Relaxed structures: Al3Zn

Films of Al3Zn with (111) faces were cut to different thicknesses. Each has the bulk's composition, and bare surfaces. The in-plane lattice was held at the bulk's, and all atoms relaxed.

The (111) surface of Al3Zn (Pm-3m), 7.0 Å film, relaxed in PBE (VASP):
12
Lattice="5.6863 0 0 -2.8432 4.9245 0 0 0 17.6427" pbc="T T F"
Al 0 1.649 6.497
Zn 2.843 1.642 6.5
Al -1.415 4.1 6.497
Al 1.415 4.1 6.497
Al 1.422 0.821 8.821
Al 4.265 0.821 8.821
Zn 0 3.283 8.821
Al 2.843 3.283 8.821
Zn 0 0 11.142
Al -1.415 2.466 11.146
Al 1.415 2.466 11.146
Al 0 4.917 11.146

The (111) surface of Al3Zn (Pm-3m), 9.3 Å film, relaxed in PBE (VASP):
16
Lattice="5.6863 0 0 -2.8432 4.9245 0 0 0 19.964" pbc="T T F"
Zn 2.843 1.642 6.515
Al 0 1.652 6.536
Al -1.412 4.098 6.536
Al 1.412 4.098 6.536
Al 1.428 0.825 8.837
Al 4.258 0.825 8.837
Al 2.843 3.276 8.837
Zn 0 3.283 8.878
Zn 0 0 11.086
Al 2.843 0.008 11.127
Al 1.428 2.459 11.127
Al 4.258 2.459 11.127
Al 0 1.631 13.428
Zn 2.843 1.642 13.449
Al -1.431 4.109 13.428
Al 1.431 4.109 13.428

The (111) surface of Al3Zn (Pm-3m), 11.6 Å film, relaxed in PBE (VASP):
20
Lattice="5.6863 0 0 -2.8432 4.9245 0 0 0 22.2854" pbc="T T F"
Zn 2.843 1.642 6.445
Al 0 1.652 6.46
Al -1.412 4.098 6.46
Al 1.412 4.098 6.46
Al 1.42 0.82 8.817
Al 4.267 0.82 8.817
Zn 0 3.283 8.812
Al 2.843 3.285 8.817
Zn 0 0 11.143
Al 2.843 0 11.143
Al -1.422 2.462 11.143
Al 1.422 2.462 11.143
Al 0 1.639 13.468
Zn 2.843 1.642 13.473
Al -1.424 4.105 13.468
Al 1.424 4.105 13.468
Al 1.431 0.826 15.825
Al 4.255 0.826 15.825
Zn 0 3.283 15.84
Al 2.843 3.272 15.825

The (111) surface of Al3Zn (Pm-3m), 13.9 Å film, relaxed in PBE (VASP):
24
Lattice="5.6863 0 0 -2.8432 4.9245 0 0 0 24.6067" pbc="T T F"
Zn 2.843 1.642 6.426
Al 0 1.647 6.466
Al -1.417 4.101 6.466
Al 1.417 4.101 6.466
Al 1.423 0.822 8.798
Al 4.263 0.822 8.798
Zn 0 3.283 8.825
Al 2.843 3.281 8.798
Zn 0 0 11.087
Al 2.843 0.009 11.147
Al 1.43 2.458 11.147
Al 4.257 2.458 11.147
Al 0 1.632 13.46
Zn 2.843 1.642 13.519
Al -1.43 4.108 13.46
Al 1.43 4.108 13.46
Al 1.42 0.82 15.808
Al 4.266 0.82 15.808
Zn 0 3.283 15.782
Al 2.843 3.285 15.808
Al -1.417 2.465 18.14
Al 1.417 2.465 18.14
Al 0 4.919 18.14
Zn 0 0 18.181
